Relaxed structures: Ba3PbSn2O9

In Ba3PbSn2O9, every Pb atom was replaced by Ge or Nb. Each began in the structure of Ba3PbSn2O9, and the atoms and the lattice relaxed within its symmetry.

Ba3PbSn2O9 (P-3m1), relaxed in HSE03:
{"group": "P-3m1", "cell": {"a": 5.899, "c": 7.23}, "sites": [["Ba", "1a", 0, 0, 0], ["Ba", "2d", "1/3", "2/3", 0.3341], ["O", "3e", 0, 0.5, 0], ["O", "6i", 0.1703, 0.3405, 0.6722], ["Pb", "1b", 0, 0, 0.5], ["Sn", "2d", "1/3", "2/3", 0.8386]]}

Ba3GeSn2O9 (P-3m1), relaxed in PBEsol:
{"group": "P-3m1", "cell": {"a": 5.72, "c": 7.012}, "sites": [["Ba", "1a", 0, 0, 0], ["Ba", "2d", "1/3", "2/3", 0.335], ["Ge", "1b", 0, 0, 0.5], ["O", "3e", 0, 0.5, 0], ["O", "6i", 0.1599, 0.3199, 0.6587], ["Sn", "2d", "1/3", "2/3", 0.8264]]}

Ba3GeSn2O9 (P-3m1), relaxed in HSE03:
{"group": "P-3m1", "cell": {"a": 5.721, "c": 7.014}, "sites": [["Ba", "1a", 0, 0, 0], ["Ba", "2d", "1/3", "2/3", 0.3354], ["Ge", "1b", 0, 0, 0.5], ["O", "3e", 0, 0.5, 0], ["O", "6i", 0.16, 0.32, 0.6586], ["Sn", "2d", "1/3", "2/3", 0.8267]]}

Ba3GeSn2O9 (P-3m1), relaxed in HSE06:
{"group": "P-3m1", "cell": {"a": 5.717, "c": 7.009}, "sites": [["Ba", "1a", 0, 0, 0], ["Ba", "2d", "1/3", "2/3", 0.3353], ["Ge", "1b", 0, 0, 0.5], ["O", "3e", 0, 0.5, 0], ["O", "6i", 0.16, 0.32, 0.6586], ["Sn", "2d", "1/3", "2/3", 0.8267]]}

Ba3NbSn2O9 (P-3m1), relaxed in HSE06:
{"group": "P-3m1", "cell": {"a": 5.895, "c": 7.245}, "sites": [["Ba", "1a", 0, 0, 0], ["Ba", "2d", "1/3", "2/3", 0.3272], ["Nb", "1b", 0, 0, 0.5], ["O", "3e", 0, 0.5, 0], ["O", "6i", 0.1604, 0.3209, 0.6564], ["Sn", "2d", "1/3", "2/3", 0.8329]]}

Ba3GeSn2O9 (P-3m1), held on the lattice of Ba3PbSn2O9, relaxed in r2SCAN:
{"group": "P-3m1", "cell": {"a": 5.914, "c": 7.248}, "sites": [["Ba", "1a", 0, 0, 0], ["Ba", "2d", "1/3", "2/3", 0.3376], ["Ge", "1b", 0, 0, 0.5], ["O", "3e", 0, 0.5, 0], ["O", "6i", 0.1602, 0.3205, 0.6589], ["Sn", "2d", "1/3", "2/3", 0.8288]]}

Ba3GeSn2O9 (P-3m1), held on the lattice of Ba3PbSn2O9, relaxed in PBEsol:
{"group": "P-3m1", "cell": {"a": 5.901, "c": 7.233}, "sites": [["Ba", "1a", 0, 0, 0], ["Ba", "2d", "1/3", "2/3", 0.3376], ["Ge", "1b", 0, 0, 0.5], ["O", "3e", 0, 0.5, 0], ["O", "6i", 0.1603, 0.3206, 0.6589], ["Sn", "2d", "1/3", "2/3", 0.8285]]}

Ba3GeSn2O9 (P-3m1), held on the lattice of Ba3PbSn2O9, relaxed in HSE03:
{"group": "P-3m1", "cell": {"a": 5.899, "c": 7.23}, "sites": [["Ba", "1a", 0, 0, 0], ["Ba", "2d", "1/3", "2/3", 0.3381], ["Ge", "1b", 0, 0, 0.5], ["O", "3e", 0, 0.5, 0], ["O", "6i", 0.1604, 0.3207, 0.6588], ["Sn", "2d", "1/3", "2/3", 0.8289]]}

Ba3GeSn2O9 (P-3m1), held on the lattice of Ba3PbSn2O9, relaxed in HSE06:
{"group": "P-3m1", "cell": {"a": 5.895, "c": 7.225}, "sites": [["Ba", "1a", 0, 0, 0], ["Ba", "2d", "1/3", "2/3", 0.3381], ["Ge", "1b", 0, 0, 0.5], ["O", "3e", 0, 0.5, 0], ["O", "6i", 0.1604, 0.3207, 0.6588], ["Sn", "2d", "1/3", "2/3", 0.8288]]}
